Relaxed structures: ScAgGa

In ScAgGa, one Ag atom in 9 (next to 3 Ga and 6 Sc) was replaced by Cu, Pt or Au. All runs used one cell of 27 atoms, in which the atoms and the lattice relaxed.

ScAgGa (P31m), relaxed in r2SCAN (our DFT code):
{"group": "P31m", "cell": {"a": 7.441, "c": 3.439}, "sites": [["Ag", "1a", 0, 0, 0.0001], ["Ag", "2b", "1/3", "2/3", 0.4997], ["Ga", "3c", 0, 0.7204, 0.5002], ["Sc", "3c", 0, 0.3867, 0]]}

ScAgGa (P31m), relaxed in PBEsol (our DFT code):
{"group": "P31m", "cell": {"a": 7.4, "c": 3.389}, "sites": [["Ag", "1a", 0, 0, 0.9999], ["Ag", "2b", "1/3", "2/3", 0.5003], ["Ga", "3c", 0, 0.7201, 0.4998], ["Sc", "3c", 0, 0.3868, 0]]}

ScAgGa (P31m), relaxed in BEEF-vdW (VASP):
{"group": "P31m", "cell": {"a": 7.684, "c": 3.348}, "sites": [["Ag", "1a", 0, 0, 0.0007], ["Ag", "2b", "1/3", "2/3", 0.4991], ["Ga", "3c", 0, 0.7127, 0.5006], ["Sc", "3c", 0, 0.3784, 0.9998]]}

ScAgGa (P31m), relaxed in HSE06 (our DFT code):
{"group": "P31m", "cell": {"a": 7.479, "c": 3.443}, "sites": [["Ag", "1a", 0, 0, 0.9998], ["Ag", "2b", "1/3", "2/3", 0.5003], ["Ga", "3c", 0, 0.7202, 0.4998], ["Sc", "3c", 0, 0.3862, 0]]}

Cu substituting for Ag (next to 3 Ga and 6 Sc) in ScAgGa (P31m), 1 in 9, relaxed in r2SCAN (our DFT code):
{"group": "R3", "cell": {"a": 12.791, "c": 10.34}, "sites": [["Ag", "3a", 0, 0, 0.5134], ["Ag", "3a", 0, 0, 0.8203], ["Ag", "9b", 0.0005, 0.3316, 0.1665], ["Ag", "9b", 0.0057, 0.6719, 0.0002], ["Cu", "3a", 0, 0, 0.1661], ["Ga", "9b", 0.0885, 0.8565, 0.1668], ["Ga", "9b", 0.0915, 0.5725, 0.4934], ["Ga", "9b", 0.0923, 0.5734, 0.1734], ["Sc", "9b", 0.1954, 0.0691, 0.3329], ["Sc", "9b", 0.1959, 0.0706, 0.9999], ["Sc", "9b", 0.2018, 0.455, 0.3336]]}

Cu substituting for Ag (next to 3 Ga and 6 Sc) in ScAgGa (P31m), 1 in 9, relaxed in PBEsol (our DFT code):
{"group": "R3", "cell": {"a": 12.715, "c": 10.21}, "sites": [["Ag", "3a", 0, 0, 0.5125], ["Ag", "3a", 0, 0, 0.821], ["Ag", "9b", 0.0005, 0.3318, 0.1665], ["Ag", "9b", 0.0048, 0.6711, 0.0001], ["Cu", "3a", 0, 0, 0.1664], ["Ga", "9b", 0.0889, 0.856, 0.1668], ["Ga", "9b", 0.0916, 0.5724, 0.4945], ["Ga", "9b", 0.0923, 0.5734, 0.1724], ["Sc", "9b", 0.1961, 0.0696, 0.3328], ["Sc", "9b", 0.1963, 0.0706, 0.0002], ["Sc", "9b", 0.2018, 0.4559, 0.3335]]}

Cu substituting for Ag (next to 3 Ga and 6 Sc) in ScAgGa (P31m), 1 in 9, relaxed in BEEF-vdW (VASP):
{"group": "R3", "cell": {"a": 13.169, "c": 10.136}, "sites": [["Ag", "3a", 0, 0, 0.1763], ["Ag", "3a", 0, 0, 0.4915], ["Ag", "9b", 0.0007, 0.3321, 0.8332], ["Ag", "9b", 0.0046, 0.6708, 0.6669], ["Cu", "3a", 0, 0, 0.8324], ["Ga", "9b", 0.0911, 0.8605, 0.8331], ["Ga", "9b", 0.0939, 0.5703, 0.1617], ["Ga", "9b", 0.0944, 0.5712, 0.8387], ["Sc", "9b", 0.1984, 0.0743, 0.9987], ["Sc", "9b", 0.1997, 0.0763, 0.6672], ["Sc", "9b", 0.2048, 0.4545, 0.0004]]}

Cu substituting for Ag (next to 3 Ga and 6 Sc) in ScAgGa (P31m), 1 in 9, relaxed in HSE06 (our DFT code):
{"group": "R3", "cell": {"a": 12.873, "c": 10.329}, "sites": [["Ag", "3a", 0, 0, 0.5124], ["Ag", "3a", 0, 0, 0.8216], ["Ag", "9b", 0.0004, 0.3318, 0.1666], ["Ag", "9b", 0.005, 0.6711, 0.0001], ["Cu", "3a", 0, 0, 0.1659], ["Ga", "9b", 0.0894, 0.8562, 0.1665], ["Ga", "9b", 0.092, 0.5725, 0.4943], ["Ga", "9b", 0.0926, 0.5734, 0.1728], ["Sc", "9b", 0.1963, 0.07, 0.3327], ["Sc", "9b", 0.197, 0.0716, 0.0002], ["Sc", "9b", 0.2024, 0.4558, 0.3336]]}

Pt substituting for Ag (next to 3 Ga and 6 Sc) in ScAgGa (P31m), 1 in 9, relaxed in r2SCAN (our DFT code):
{"group": "R3", "cell": {"a": 12.928, "c": 10.164}, "sites": [["Ag", "3a", 0, 0, 0.1774], ["Ag", "3a", 0, 0, 0.4875], ["Ag", "9b", 0.0003, 0.3334, 0.5001], ["Ag", "9b", 0.0004, 0.6624, 0.3333], ["Ga", "9b", 0.0924, 0.5711, 0.1605], ["Ga", "9b", 0.0929, 0.5724, 0.8388], ["Ga", "9b", 0.0943, 0.5719, 0.5008], ["Pt", "3a", 0, 0, 0.8343], ["Sc", "9b", 0.1954, 0.0727, 0.6694], ["Sc", "9b", 0.1967, 0.0723, 0.9973], ["Sc", "9b", 0.2031, 0.4554, 0.9999]]}

Pt substituting for Ag (next to 3 Ga and 6 Sc) in ScAgGa (P31m), 1 in 9, relaxed in PBEsol (our DFT code):
{"group": "R3", "cell": {"a": 12.839, "c": 10.049}, "sites": [["Ag", "3a", 0, 0, 0.5105], ["Ag", "3a", 0, 0, 0.8213], ["Ag", "9b", 0, 0.3336, 0.5001], ["Ag", "9b", 0.0003, 0.6631, 0.6667], ["Ga", "9b", 0.0924, 0.5713, 0.4948], ["Ga", "9b", 0.0928, 0.5725, 0.1714], ["Ga", "9b", 0.0938, 0.5719, 0.8339], ["Pt", "3a", 0, 0, 0.1676], ["Sc", "9b", 0.1957, 0.0725, 0.0028], ["Sc", "9b", 0.197, 0.0723, 0.3308], ["Sc", "9b", 0.203, 0.4562, 0.3331]]}

Pt substituting for Ag (next to 3 Ga and 6 Sc) in ScAgGa (P31m), 1 in 9, relaxed in BEEF-vdW (VASP):
{"group": "R3", "cell": {"a": 13.202, "c": 10.129}, "sites": [["Ag", "3a", 0, 0, 0.5115], ["Ag", "3a", 0, 0, 0.8211], ["Ag", "9b", 0.0003, 0.6621, 0.6666], ["Ag", "9b", 0.0004, 0.3334, 0.8335], ["Ga", "9b", 0.0935, 0.5698, 0.4938], ["Ga", "9b", 0.0939, 0.5709, 0.1723], ["Ga", "9b", 0.0952, 0.5703, 0.8339], ["Pt", "3a", 0, 0, 0.1671], ["Sc", "9b", 0.1961, 0.0752, 0.0029], ["Sc", "9b", 0.1966, 0.0742, 0.3304], ["Sc", "9b", 0.2049, 0.4541, 0.3333]]}

Pt substituting for Ag (next to 3 Ga and 6 Sc) in ScAgGa (P31m), 1 in 9, relaxed in HSE06 (our DFT code):
{"group": "R3", "cell": {"a": 12.99, "c": 10.165}, "sites": [["Ag", "3a", 0, 0, 0.1764], ["Ag", "3a", 0, 0, 0.4878], ["Ag", "9b", 0.0002, 0.3333, 0.5002], ["Ag", "9b", 0.0003, 0.6623, 0.3334], ["Ga", "9b", 0.0923, 0.571, 0.1603], ["Ga", "9b", 0.0929, 0.5723, 0.8391], ["Ga", "9b", 0.0947, 0.5719, 0.5009], ["Pt", "3a", 0, 0, 0.8348], ["Sc", "9b", 0.1949, 0.0728, 0.6697], ["Sc", "9b", 0.1967, 0.0726, 0.9971], ["Sc", "9b", 0.2034, 0.4551, 0.9998]]}

Au substituting for Ag (next to 3 Ga and 6 Sc) in ScAgGa (P31m), 1 in 9, relaxed in r2SCAN (our DFT code):
{"group": "R3", "cell": {"a": 12.865, "c": 10.339}, "sites": [["Ag", "3a", 0, 0, 0.5071], ["Ag", "3a", 0, 0, 0.8253], ["Ag", "9b", 0.0005, 0.664, 0.6665], ["Ag", "9b", 0.0006, 0.3335, 0.8335], ["Au", "3a", 0, 0, 0.1676], ["Ga", "9b", 0.0916, 0.5724, 0.8342], ["Ga", "9b", 0.0923, 0.5728, 0.4957], ["Ga", "9b", 0.0926, 0.5734, 0.1701], ["Sc", "9b", 0.2001, 0.0731, 0.0001], ["Sc", "9b", 0.201, 0.0731, 0.3331], ["Sc", "9b", 0.2032, 0.4582, 0.3335]]}

Au substituting for Ag (next to 3 Ga and 6 Sc) in ScAgGa (P31m), 1 in 9, relaxed in PBEsol (our DFT code):
{"group": "R3", "cell": {"a": 12.792, "c": 10.201}, "sites": [["Ag", "3a", 0, 0, 0.1724], ["Ag", "3a", 0, 0, 0.4932], ["Ag", "9b", 0.0004, 0.3334, 0.5001], ["Ag", "9b", 0.0005, 0.6648, 0.3332], ["Au", "3a", 0, 0, 0.8345], ["Ga", "9b", 0.0914, 0.5723, 0.5006], ["Ga", "9b", 0.0925, 0.5729, 0.1635], ["Ga", "9b", 0.0927, 0.5734, 0.8358], ["Sc", "9b", 0.2006, 0.0733, 0.6669], ["Sc", "9b", 0.2016, 0.0735, 0.9997], ["Sc", "9b", 0.2033, 0.4592, 0]]}

Au substituting for Ag (next to 3 Ga and 6 Sc) in ScAgGa (P31m), 1 in 9, relaxed in BEEF-vdW (VASP):
{"group": "R3", "cell": {"a": 13.264, "c": 10.101}, "sites": [["Ag", "3a", 0, 0, 0.5055], ["Ag", "3a", 0, 0, 0.828], ["Ag", "9b", 0, 0.3337, 0.5003], ["Ag", "9b", 0.0003, 0.6645, 0.6664], ["Au", "3a", 0, 0, 0.1671], ["Ga", "9b", 0.0933, 0.5696, 0.8336], ["Ga", "9b", 0.0947, 0.5704, 0.4965], ["Ga", "9b", 0.0949, 0.5709, 0.1696], ["Sc", "9b", 0.2033, 0.0788, 0.0004], ["Sc", "9b", 0.2035, 0.0782, 0.3328], ["Sc", "9b", 0.2064, 0.4569, 0.3336]]}

Au substituting for Ag (next to 3 Ga and 6 Sc) in ScAgGa (P31m), 1 in 9, relaxed in HSE06 (our DFT code):
{"group": "R3", "cell": {"a": 12.935, "c": 10.333}, "sites": [["Ag", "3a", 0, 0, 0.1735], ["Ag", "3a", 0, 0, 0.4914], ["Ag", "9b", 0.0005, 0.6638, 0.3332], ["Ag", "9b", 0.0006, 0.3336, 0.5001], ["Au", "3a", 0, 0, 0.8349], ["Ga", "9b", 0.0922, 0.5725, 0.5009], ["Ga", "9b", 0.0924, 0.5726, 0.1619], ["Ga", "9b", 0.0927, 0.5733, 0.8372], ["Sc", "9b", 0.1998, 0.0733, 0.6668], ["Sc", "9b", 0.2012, 0.0735, 0.9997], ["Sc", "9b", 0.2033, 0.4577, 0.0002]]}
